Relaxed structures: Al2NP

Biaxial strain was applied to Al2NP in the (001) plane. Positive strain is tensile. Indices refer to the conventional cell of the ordered crystal (Pmn21). The atoms and the rest of the lattice relaxed, so that the only stress is the imposed one.

Al2NP (Pmn21), relaxed in rMS-RPBEl (VASP):
{"group": "Pmn2_1", "cell": {"a": 3.454, "b": 6.21, "c": 5.564}, "sites": [["Al", "2a", 0, 0.0452, 0.9641], ["Al", "2a", 0, 0.3717, 0.5411], ["N", "2a", 0, 0.068, 0.6106], ["P", "2a", 0, 0.3963, 0.1242]]}

Al2NP (Pmn21), relaxed in TPSS (VASP):
{"group": "Pmn2_1", "cell": {"a": 3.434, "b": 6.2, "c": 5.54}, "sites": [["Al", "2a", 0, 0.0432, 0.9633], ["Al", "2a", 0, 0.3726, 0.5423], ["N", "2a", 0, 0.0691, 0.6103], ["P", "2a", 0, 0.3939, 0.1241]]}

Al2NP (Pmn21), -1.5% biaxial strain in the (001) plane, relaxed in r2SCAN (VASP):
{"group": "Pmn2_1", "cell": {"a": 3.373, "b": 6.078, "c": 5.578}, "sites": [["Al", "2a", 0, 0.0449, 0.9631], ["Al", "2a", 0, 0.3722, 0.5381], ["N", "2a", 0, 0.0685, 0.6116], ["P", "2a", 0, 0.3948, 0.1272]]}

Al2NP (Pmn21), -1.5% biaxial strain in the (001) plane, relaxed in PBEsol (Quantum ESPRESSO):
{"group": "Pmn2_1", "cell": {"a": 3.37, "b": 6.099, "c": 5.557}, "sites": [["Al", "2a", 0, 0.0417, 0.9611], ["Al", "2a", 0, 0.3728, 0.5417], ["N", "2a", 0, 0.0679, 0.6105], ["P", "2a", 0, 0.3917, 0.1267]]}

Al2NP (Pmn21), -1.5% biaxial strain in the (001) plane, relaxed in rMS-RPBEl (VASP):
{"group": "Pmn2_1", "cell": {"a": 3.402, "b": 6.117, "c": 5.61}, "sites": [["Al", "2a", 0, 0.044, 0.9622], ["Al", "2a", 0, 0.3723, 0.5393], ["N", "2a", 0, 0.0677, 0.6113], ["P", "2a", 0, 0.3943, 0.1272]]}

Al2NP (Pmn21), -1.5% biaxial strain in the (001) plane, relaxed in TPSS (VASP):
{"group": "Pmn2_1", "cell": {"a": 3.382, "b": 6.107, "c": 5.586}, "sites": [["Al", "2a", 0, 0.0421, 0.9611], ["Al", "2a", 0, 0.3733, 0.5406], ["N", "2a", 0, 0.0689, 0.6109], ["P", "2a", 0, 0.3919, 0.1273]]}

Al2NP (Pmn21), +1.5% biaxial strain in the (001) plane, relaxed in r2SCAN (VASP):
{"group": "Pmn2_1", "cell": {"a": 3.476, "b": 6.263, "c": 5.487}, "sites": [["Al", "2a", 0, 0.0467, 0.9664], ["Al", "2a", 0, 0.3713, 0.542], ["N", "2a", 0, 0.0691, 0.6102], ["P", "2a", 0, 0.3978, 0.1214]]}

Al2NP (Pmn21), +1.5% biaxial strain in the (001) plane, relaxed in PBEsol (Quantum ESPRESSO):
{"group": "Pmn2_1", "cell": {"a": 3.472, "b": 6.285, "c": 5.451}, "sites": [["Al", "2a", 0, 0.044, 0.9655], ["Al", "2a", 0, 0.3713, 0.5462], ["N", "2a", 0, 0.0681, 0.6086], ["P", "2a", 0, 0.3957, 0.1197]]}

Al2NP (Pmn21), +1.5% biaxial strain in the (001) plane, relaxed in rMS-RPBEl (VASP):
{"group": "Pmn2_1", "cell": {"a": 3.505, "b": 6.303, "c": 5.517}, "sites": [["Al", "2a", 0, 0.0463, 0.9658], ["Al", "2a", 0, 0.3712, 0.5433], ["N", "2a", 0, 0.0683, 0.6097], ["P", "2a", 0, 0.398, 0.1212]]}

Al2NP (Pmn21), +1.5% biaxial strain in the (001) plane, relaxed in TPSS (VASP):
{"group": "Pmn2_1", "cell": {"a": 3.485, "b": 6.293, "c": 5.492}, "sites": [["Al", "2a", 0, 0.0442, 0.9652], ["Al", "2a", 0, 0.372, 0.5444], ["N", "2a", 0, 0.0693, 0.6095], ["P", "2a", 0, 0.3957, 0.1209]]}

Al2NP (Pmn21), +3% biaxial strain in the (001) plane, relaxed in r2SCAN (VASP):
{"group": "Pmn2_1", "cell": {"a": 3.527, "b": 6.356, "c": 5.439}, "sites": [["Al", "2a", 0, 0.0474, 0.9677], ["Al", "2a", 0, 0.371, 0.5445], ["N", "2a", 0, 0.0694, 0.6094], ["P", "2a", 0, 0.3991, 0.1184]]}

Al2NP (Pmn21), +3% biaxial strain in the (001) plane, relaxed in PBEsol (Quantum ESPRESSO):
{"group": "Pmn2_1", "cell": {"a": 3.524, "b": 6.378, "c": 5.393}, "sites": [["Al", "2a", 0, 0.0447, 0.9674], ["Al", "2a", 0, 0.3707, 0.5493], ["N", "2a", 0, 0.0682, 0.6073], ["P", "2a", 0, 0.3973, 0.116]]}

Al2NP (Pmn21), +3% biaxial strain in the (001) plane, relaxed in rMS-RPBEl (VASP):
{"group": "Pmn2_1", "cell": {"a": 3.557, "b": 6.396, "c": 5.468}, "sites": [["Al", "2a", 0, 0.0472, 0.9672], ["Al", "2a", 0, 0.3709, 0.5457], ["N", "2a", 0, 0.0686, 0.6089], ["P", "2a", 0, 0.3994, 0.1182]]}

Al2NP (Pmn21), +3% biaxial strain in the (001) plane, relaxed in TPSS (VASP):
{"group": "Pmn2_1", "cell": {"a": 3.537, "b": 6.386, "c": 5.442}, "sites": [["Al", "2a", 0, 0.045, 0.9669], ["Al", "2a", 0, 0.3716, 0.5467], ["N", "2a", 0, 0.0695, 0.6086], ["P", "2a", 0, 0.3971, 0.1178]]}

Al2NP (Pmn21), +3% biaxial strain in the (001) plane, other dimensions held, relaxed in r2SCAN (VASP):
{"group": "Pmn2_1", "cell": {"a": 3.527, "b": 6.356, "c": 5.534}, "sites": [["Al", "2a", 0, 0.0483, 0.9669], ["Al", "2a", 0, 0.3714, 0.5409], ["N", "2a", 0, 0.0705, 0.6108], ["P", "2a", 0, 0.3995, 0.1214]]}

Al2NP (Pmn21), +3% biaxial strain in the (001) plane, other dimensions held, relaxed in PBEsol (Quantum ESPRESSO):
{"group": "Pmn2_1", "cell": {"a": 3.524, "b": 6.378, "c": 5.506}, "sites": [["Al", "2a", 0, 0.0459, 0.9663], ["Al", "2a", 0, 0.371, 0.5444], ["N", "2a", 0, 0.0693, 0.6095], ["P", "2a", 0, 0.3978, 0.1198]]}

Al2NP (Pmn21), +3% biaxial strain in the (001) plane, other dimensions held, relaxed in rMS-RPBEl (VASP):
{"group": "Pmn2_1", "cell": {"a": 3.557, "b": 6.396, "c": 5.564}, "sites": [["Al", "2a", 0, 0.0481, 0.9664], ["Al", "2a", 0, 0.3714, 0.542], ["N", "2a", 0, 0.0697, 0.6104], ["P", "2a", 0, 0.3997, 0.1212]]}

Al2NP (Pmn21), +3% biaxial strain in the (001) plane, other dimensions held, relaxed in TPSS (VASP):
{"group": "Pmn2_1", "cell": {"a": 3.537, "b": 6.386, "c": 5.539}, "sites": [["Al", "2a", 0, 0.0461, 0.9659], ["Al", "2a", 0, 0.3719, 0.543], ["N", "2a", 0, 0.0705, 0.6102], ["P", "2a", 0, 0.3976, 0.1209]]}
